Computed properties of Sn2Pb5Si (P3m1)

This crystal was derived from Sn2Ge5Si (P3m1; itself made from Ge by substitution) by replacing Ge by Pb.

How was it computed?
VASP relaxed the cell in PBE, with PBE PAW potentials (Si, Sn_d, Pb_d), a 520 eV cutoff, Gaussian smearing of 0.1 eV. A copy was also relaxed with the machine-learned potential PET-OMat-S, rSCAN (VASP) and PBEsol+D3 (GPAW).

Computing times, on virtual CPUs of a shared server
Method | k-points | One run
PBE (VASP) | 9×9×2 | not given
PBEsol+D3 (GPAW) | 9×9×2 | 95 s on 4 CPUs
rSCAN (VASP) | 9×9×2 | not given
PET-OMat-S | n/a | under 1 s on 1 CPU
One run is the wall time to compute the 8-atom cell from scratch, at fixed geometry with those k-points, plus any analysis of its bands, orbitals and charges, which differs between methods.

A machine-learned potential finds that this structure, once disturbed, distorts and gains at least 157 meV per atom. The density of states is a broadened average over interpolated bands, and can be 20% or more from the value at the Fermi level itself.

What does the calculation predict?
Property | Method and value
Formation energy (eV/atom) | PBE gives 0.291, PET-OMat-S gives 0.295, rSCAN gives 0.260, PBEsol+D3 gives 0.312
Volume per atom (Å³) | PBE gives 38.64, PET-OMat-S gives 38.43, rSCAN gives 37.16, PBEsol+D3 gives 35.56
Bulk modulus (GPa) | PET-OMat-S gives 31
Density of states at E_F (states/eV per atom) | PBE gives 0.28, rSCAN gives 0.22, PBEsol+D3 gives 0.24

It has no band gap in PBE.

What is known of its stability?
At 0 K, PET-OMat-S finds a vibration that is very soft or unstable. In PBE it is unstable against its elements.

Where are the atoms?
The crystal is trigonal (P3m1). Its primitive cell in POSCAR format:
Sn2Pb5Si
1.0
2.3708 -4.1063 0
-4.7416 0 0
0 0 -15.8745
Si Pb Sn
1 5 2
Direct
0 0 0.0988
0 0 0.4062
0 0 0.9284
0.3333 0.6667 0.6575
0.6667 0.3333 0.3288
0.3333 0.6667 0.8508
0 0 0.5908
0.6667 0.3333 0.1387